Trigonal Pb4Cu2SeTe5 from first principles

This crystal was derived from Pb4Sn2SeTe5 (P3m1; itself made from PbTe by substitution) by replacing Sn by Cu.

PBEsol: plane-wave DFT (our DFT code), gave the structure
PET-OMat-S: machine-learned potential, relaxed for itself

Computing times, on virtual CPUs of a shared AMD EPYC server
Method | k-points | One run
PBEsol (our DFT code) | 8×8×2 | 98 s on 1 CPU
TASK (VASP) | 8×8×2 | not given
HSE06 (VASP) | 4×4×1 | not given
PET-OMat-S | n/a | under 1 s on 1 CPU
One run is the wall time to compute the 12-atom cell from scratch, at fixed geometry with those k-points, plus any analysis of its bands, orbitals and charges, which differs between methods.

A machine-learned potential finds that this structure, once disturbed, distorts and gains at least 46 meV per atom. The density of states is a broadened average over interpolated bands, and can be 20% or more from the value at the Fermi level itself.

The crystal is trigonal, P3m1 (No. 156), with a = 4.234 Å, c = 21.062 Å. Its sites are Se 1b (1/3, 2/3, 0.1369); Cu 1c (2/3, 1/3, 0.0789), 1a (0, 0, 0.7615); Te 1a (0, 0, 0.0166), 1c (2/3, 1/3, 0.3170), 1a (0, 0, 0.5089), 1b (1/3, 2/3, 0.6995), 1c (2/3, 1/3, 0.8272); Pb 1a (0, 0, 0.2180), 1b (1/3, 2/3, 0.4103), 1c (2/3, 1/3, 0.6029), 1b (1/3, 2/3, 0.9223).

Formation energy (eV/atom): PBEsol gives −0.172, PET-OMat-S gives −0.202
Volume per atom (Å³): PBEsol gives 27.25, PET-OMat-S gives 28.95
Density of states within 0.4 eV of E_F (states/eV per atom): PBEsol gives 0.43

It has no band gap in PBEsol. r2SCAN in the program VASP has no result, as its relaxation didn't settle in 14 steps.

At 0 K, PET-OMat-S finds it unstable, with imaginary vibration at the zone centre (down to 41i cm⁻¹).